Relaxed structures: TaNbAsP

Biaxial strain was applied to TaNbAsP in the (001) plane. Positive strain is tensile. Indices refer to the conventional cell of the ordered crystal (Imm2). The atoms and the rest of the lattice relaxed, so that the only stress is the imposed one.

TaNbAsP (Imm2), -2% biaxial strain in the (001) plane, relaxed in PBE (GPAW):
{"group": "Imm2", "cell": {"a": 3.323, "b": 3.347, "c": 11.852}, "sites": [["As", "2b", 0, 0.5, 0.0844], ["Nb", "2a", 0, 0, 0.2539], ["P", "2a", 0, 0, 0.8332], ["Ta", "2b", 0, 0.5, 0.4937]]}

TaNbAsP (Imm2), -1% biaxial strain in the (001) plane, relaxed in PBE (GPAW):
{"group": "Imm2", "cell": {"a": 3.357, "b": 3.381, "c": 11.727}, "sites": [["As", "2a", 0, 0, 0.0838], ["Nb", "2b", 0, 0.5, 0.2543], ["P", "2b", 0, 0.5, 0.8329], ["Ta", "2a", 0, 0, 0.4943]]}

TaNbAsP (Imm2), +1% biaxial strain in the (001) plane, relaxed in PBE (GPAW):
{"group": "Imm2", "cell": {"a": 3.425, "b": 3.449, "c": 11.503}, "sites": [["As", "2b", 0, 0.5, 0.0826], ["Nb", "2a", 0, 0, 0.255], ["P", "2a", 0, 0, 0.8323], ["Ta", "2b", 0, 0.5, 0.4954]]}

TaNbAsP (Imm2), +2% biaxial strain in the (001) plane, relaxed in PBE (GPAW):
{"group": "Imm2", "cell": {"a": 3.459, "b": 3.484, "c": 11.401}, "sites": [["As", "2b", 0, 0.5, 0.082], ["Nb", "2a", 0, 0, 0.2553], ["P", "2a", 0, 0, 0.832], ["Ta", "2b", 0, 0.5, 0.4959]]}

TaNbAsP (Imm2), +2% biaxial strain in the (001) plane, other dimensions held, relaxed in PBE (GPAW):
{"group": "Imm2", "cell": {"a": 3.459, "b": 3.484, "c": 11.61}, "sites": [["As", "2b", 0, 0.5, 0.0824], ["Nb", "2a", 0, 0, 0.2551], ["P", "2a", 0, 0, 0.8326], ["Ta", "2b", 0, 0.5, 0.4952]]}
